Relaxed structures: CoCu5Sn6

Films of CoCu5Sn6 with (11-20) faces were cut to different thicknesses. Each has the bulk's composition, and bare surfaces. Indices refer to the conventional cell of the ordered crystal (R-3). On the hexagonal axes of the simpler crystal in which Co and Cu aren't told apart, (11-20) is of the type {10-10}. The in-plane lattice was held at the bulk's, and all atoms relaxed.

The (11-20) surface of CoCu5Sn6 (R-3), 3.5 Å film, relaxed in r2SCAN:
12
Lattice="6.489 0.0049 0 -1.2186 9.5179 0 0 0 15.5011" pbc="T T F"
Sn 4.916 4.088 6.745
Sn 1.067 0.64 6.806
Sn 2.243 7.189 7.045
Cu 5.203 1.536 7.196
Cu 0.696 3.153 7.503
Co 3.245 0.002 7.751
Cu 2.635 4.761 7.751
Cu 4.575 6.37 7.999
Cu 0.067 7.987 8.306
Sn 3.027 2.334 8.457
Sn 4.203 8.883 8.695
Sn 0.354 5.434 8.756

The (11-20) surface of CoCu5Sn6 (R-3), 3.5 Å film, relaxed in PBEsol:
12
Lattice="6.4517 0.0023 0 -1.2154 9.4653 0 0 0 15.5011" pbc="T T F"
Sn 1.059 0.639 6.802
Sn 4.882 4.059 6.756
Sn 2.233 7.15 7.004
Cu 5.162 1.521 7.205
Cu 0.692 3.132 7.504
Co 3.226 0.001 7.751
Cu 2.618 4.734 7.751
Cu 4.544 6.336 7.997
Cu 0.074 7.946 8.296
Sn 3.003 2.318 8.497
Sn 0.354 5.409 8.745
Sn 4.177 8.829 8.699

The (11-20) surface of CoCu5Sn6 (R-3), 7.0 Å film, relaxed in r2SCAN:
24
Lattice="6.489 0.0049 0 -1.2186 9.5179 0 0 0 19.0189" pbc="T T F"
Sn 4.821 3.98 6.666
Sn 1.049 0.797 6.818
Sn 2.243 7.194 6.873
Cu 5.225 1.607 7.68
Cu 0.622 3.162 7.826
Cu 4.524 6.314 7.819
Co 1.916 9.474 7.816
Cu 2.591 4.799 7.908
Cu -0.024 7.911 7.928
Sn 2.995 2.359 8.722
Sn 4.169 8.777 8.715
Sn 0.243 5.47 8.852
Sn 1.174 8.81 10.167
Sn 6.129 2.407 10.297
Sn 3.737 5.508 10.304
Cu 1.441 6.368 11.091
Cu -1.175 9.481 11.111
Cu 2.013 1.6 11.193
Co -0.499 4.806 11.203
Cu 3.382 7.97 11.2
Cu 3.899 3.159 11.339
Sn -0.827 7.085 12.146
Sn 1.586 3.964 12.201
Sn 4.303 0.787 12.353

The (11-20) surface of CoCu5Sn6 (R-3), 7.0 Å film, relaxed in PBEsol:
24
Lattice="6.4517 0.0023 0 -1.2154 9.4653 0 0 0 19.0189" pbc="T T F"
Sn 4.784 3.951 6.672
Sn 1.053 0.807 6.829
Sn 2.252 7.162 6.877
Cu 5.181 1.587 7.663
Cu 0.621 3.165 7.804
Cu 4.517 6.283 7.806
Co 1.928 9.436 7.796
Cu 2.573 4.766 7.882
Cu -0.022 7.867 7.883
Sn 2.974 2.347 8.778
Sn 4.161 8.729 8.76
Sn 0.258 5.455 8.898
Sn 1.145 8.744 10.121
Sn 6.096 2.389 10.241
Sn 3.694 5.472 10.259
Cu 1.425 6.332 11.136
Cu -1.17 9.434 11.136
Cu 1.997 1.568 11.215
Co -0.525 4.763 11.222
Cu 3.337 7.919 11.212
Cu 3.889 3.149 11.356
Sn -0.849 7.037 12.142
Sn 1.566 3.927 12.19
Sn 4.286 0.785 12.347

The (11-20) surface of CoCu5Sn6 (R-3), 10.6 Å film, relaxed in r2SCAN:
36
Lattice="6.489 0.0049 0 -1.2186 9.5179 0 0 0 22.5367" pbc="T T F"
Sn 4.828 3.919 6.627
Sn 1.082 0.745 6.692
Sn 2.335 7.198 6.763
Cu 5.248 1.544 7.697
Cu 0.655 3.17 7.72
Cu 2.608 4.777 7.823
Cu 4.593 6.288 7.784
Cu 0.009 7.873 7.826
Co 1.972 9.46 7.787
Sn 2.964 2.321 8.73
Sn 4.216 8.717 8.809
Sn 0.321 5.488 8.944
Sn 6.158 2.462 10.103
Sn 1.11 8.764 10.052
Sn 3.695 5.536 10.172
Cu 1.94 1.594 11.234
Cu 3.879 3.133 11.249
Cu 0 0 11.268
Co -0.609 4.759 11.268
Cu 1.392 6.39 11.287
Cu 3.331 7.929 11.302
Sn 1.575 3.987 12.365
Sn -0.888 7.06 12.434
Sn 4.16 0.758 12.485
Sn 4.95 4.035 13.593
Sn 1.054 0.805 13.728
Sn 2.307 7.202 13.807
Cu 5.261 1.65 14.711
Cu 2.662 4.745 14.714
Co 3.298 0.063 14.75
Cu 0.677 3.235 14.753
Cu 4.615 6.353 14.816
Cu 0.023 7.979 14.84
Sn 2.935 2.325 15.773
Sn 4.188 8.778 15.845
Sn 0.443 5.604 15.91

The (11-20) surface of CoCu5Sn6 (R-3), 10.6 Å film, relaxed in PBEsol:
36
Lattice="6.4517 0.0023 0 -1.2154 9.4653 0 0 0 22.5367" pbc="T T F"
Sn 4.805 3.901 6.642
Sn 1.09 0.758 6.72
Sn 2.337 7.173 6.786
Cu 5.213 1.533 7.687
Cu 0.661 3.17 7.72
Cu 2.594 4.755 7.811
Cu 4.58 6.263 7.784
Cu 0.015 7.835 7.818
Co 1.978 9.425 7.8
Sn 2.953 2.321 8.772
Sn 4.206 8.681 8.85
Sn 0.334 5.473 8.97
Sn 6.125 2.446 10.087
Sn 1.095 8.709 10.053
Sn 3.67 5.505 10.157
Cu 1.927 1.586 11.231
Cu 3.858 3.116 11.244
Cu 0 0 11.268
Co -0.608 4.733 11.268
Cu 1.378 6.352 11.292
Cu 3.31 7.882 11.306
Sn 1.567 3.962 12.38
Sn -0.889 7.022 12.45
Sn 4.142 0.759 12.484
Sn 4.903 3.995 13.567
Sn 1.03 0.787 13.687
Sn 2.283 7.147 13.764
Co 3.258 0.043 14.736
Cu 5.221 1.632 14.718
Cu 2.642 4.712 14.726
Cu 0.656 3.205 14.753
Cu 4.576 6.298 14.817
Cu 0.023 7.935 14.85
Sn 2.899 2.294 15.751
Sn 4.146 8.709 15.817
Sn 0.431 5.567 15.895
